Relaxed structures: SiGe

The crystal structure of SiGe at 4 GPa was changed from zinc blende to NiAs type or wurtzite. The composition was held, and the atoms and the lattice relaxed at 4 GPa within each structure's symmetry.

SiGe (P63/mmc), at 4 GPa, relaxed in LDA (Quantum ESPRESSO):
{"group": "P6_3/mmc", "cell": {"a": 3.657, "c": 5.71}, "sites": [["Ge", "2c", "1/3", "2/3", 0.25], ["Si", "2a", 0, 0, 0]]}

SiGe (P63mc), at 4 GPa, relaxed in LDA (Quantum ESPRESSO):
{"group": "P6_3mc", "cell": {"a": 3.811, "c": 6.303}, "sites": [["Ge", "2b", "1/3", "2/3", 0.3748], ["Si", "2b", "1/3", "2/3", 0.0012]]}
